Computed properties of La3RhS2 (I4/mmm)

This crystal was built from La3RhSe2 (I4/mmm) by replacing Se by S.

Method
The geometry is from r2SCAN (our DFT code, 500 eV cutoff) under symmetry constraints. Values from the hybrid HSE06 (our DFT code), PBEsol (our DFT code) and the hybrid HSEsol+SOC (our DFT code) follow a separate relaxation.

Computing times, on virtual CPUs of a shared AMD EPYC server
Method | k-points | One run
r2SCAN (our DFT code) | 8×8×8 | 42 s on 1 CPU
r2SCAN (VASP) | 8×8×8 | not given
PBEsol (our DFT code) | 8×8×8 | 32 s on 1 CPU
TM (VASP) | 8×8×8 | not given
r2SCAN+SOC (our DFT code) | 8×8×8 | 49 s on 2 CPUs
HSE06 (our DFT code) | 7×7×7 | 37 s on 6 CPUs
HSEsol+SOC (our DFT code) | 7×7×7 | 1.9 min on 16 CPUs
PBEsol+DMFT (w2dynamics) | 8×8×8 | not given
One run is the wall time to compute the 6-atom cell from scratch, at fixed geometry with those k-points, plus any analysis of its bands, orbitals and charges, which differs between methods. DMFT's k-points and times are for primitive cells, which can have fewer atoms, and one run covers its bands and all the iterations of its loop.

The formation energy's elemental references include the S8 molecule. HSE06 tends to make a metal's bands too wide and its moments too large, so a GGA is often nearer to measurement. HSEsol+SOC tends to make a metal's bands too wide and its moments too large, so a GGA is often nearer to measurement. HSEsol is HSE06's screened hybrid on PBEsol in place of PBE. The density of states is a broadened average over interpolated bands, and can be 20% or more from the value at the Fermi level itself.

Properties
Property | r2SCAN | HSE06 | PBEsol | HSEsol+SOC
Formation energy (eV/atom) | −1.852 | −1.819 | −1.643 | n/a
Volume per atom (Å³) | 26.08 | 25.83 | 24.85 | 25.06
Bulk modulus (GPa) | n/a | 74 | 80 | n/a
Density of states at E_F (states/eV per atom) | 0.79 | 0.60 | 0.81 | 0.61
Shear modulus (GPa) | n/a | 35 | 35 | n/a
Debye temperature from elasticity (K) | n/a | 265 | 266 | n/a
Highest phonon at Γ (cm⁻¹) | n/a | 228 | 244 | n/a

It has no band gap in r2SCAN. It has none in HSE06 or HSEsol+SOC either. With 11×11×11 k-points in place of 8×8×8, r2SCAN gives a density of states at E_F of 0.71 states/eV per atom. Dynamical mean-field theory (PBEsol+DMFT in w2dynamics; U = 4.5 eV and J = 0.67 eV on Rh d; a static U of 3 eV on S p; no 4f states) describes the paramagnet at 600 K. Such results depend on U and J, and some true Mott insulators stay metals. The paramagnet is a Fermi liquid. It has a mass enhancement of 1.0 and no large unscreened d moment.

Stability
At 0 K, PBEsol finds no imaginary vibration at the zone centre.

Structure
{"space_group": "I4/mmm (No. 139)", "abc_angstrom": [4.219, 4.219, 17.58], "angles": [90, 90, 90], "sites": [["S", "4e", 0, 0, 0.1703], ["Rh", "2b", 0, 0, 0.5], ["La", "2a", 0, 0, 0], ["La", "4e", 0, 0, 0.3402]]}